Trigonal Ba2Al3Ag from first principles

This crystal was modelled from Ba2Mg3Ag (R-3m) by replacing Mg by Al.

Structure relaxed by r2SCAN in our DFT code. Relaxed separately: PBEsol (our DFT code).

Computing times, on virtual CPUs of a shared AMD EPYC server
Method | k-points | One run
r2SCAN (our DFT code) | 8×8×8 | 56 s on 1 CPU
PBEsol (our DFT code) | 8×8×8 | 36 s on 1 CPU
TPSS (VASP) | 8×8×8 | not given
HSE06 (our DFT code) | 7×7×7 | 28 s on 6 CPUs
HSE03+SOC (our DFT code) | 7×7×7 | 95 s on 16 CPUs
One run is the wall time to compute the 6-atom cell from scratch, at fixed geometry with those k-points, plus any analysis of its bands, orbitals and charges, which differs between methods.

The plasma energy is the unscreened one, from the bands' slopes on the Fermi surface, which was sampled on a fine grid of its own, and not on the k-mesh. It is not the plasmon's energy, which is shifted by transitions between bands. Among metals that have been measured, Drude fits to optical data mostly come within 10% of such values for simple and noble metals. They are up to about 40% lower for transition metals and their compounds, and lower still for strongly correlated ones. The mean over directions is a root mean square. The product ρλ of resistivity and mean free path follows from the Fermi surface alone, which was sampled on a fine grid of its own, and not on the k-mesh. It assumes one mean free path λ for all electrons, and gives neither ρ nor λ by itself. The smaller it is, the less resistivity a thin film's or wire's surfaces add. As a guide to real films it is rough: among metals that have been measured, fits to resistivity against thickness match it for some, and are larger for most, at times tenfold. The mean over directions is a harmonic one.

The crystal is trigonal (R-3m). Its primitive cell in POSCAR format:
Ba2Al3Ag
1.0
2.9727 1.7163 5.0527
-2.9727 1.7163 5.0527
0 -3.4325 5.0527
Al Ag Ba
3 1 2
Direct
0 0 0.5
0.5 0 0
0 0.5 0
0 0 0
0.376 0.376 0.376
0.624 0.624 0.624

Property | Method and value
Formation energy (eV/atom) | r2SCAN gives −0.211, PBEsol gives −0.233
Volume per atom (Å³) | r2SCAN gives 25.78, PBEsol gives 24.61
Drude plasma energy (mean over directions), in eV | r2SCAN gives 4.15, PBEsol gives 4.08
Resistivity times mean free path, ρλ (mean over directions), in 10⁻¹⁶ Ω m² | r2SCAN gives 18.2, PBEsol gives 18.1

It has no band gap in r2SCAN. It has none in HSE06 or HSE03+SOC either.

At 0 K, PBEsol finds no imaginary vibration in a supercell of 48 atoms, though the machine-learned potential SevenNet-l3i5 finds it unstable, with imaginary vibration at the zone centre (down to 48i cm⁻¹).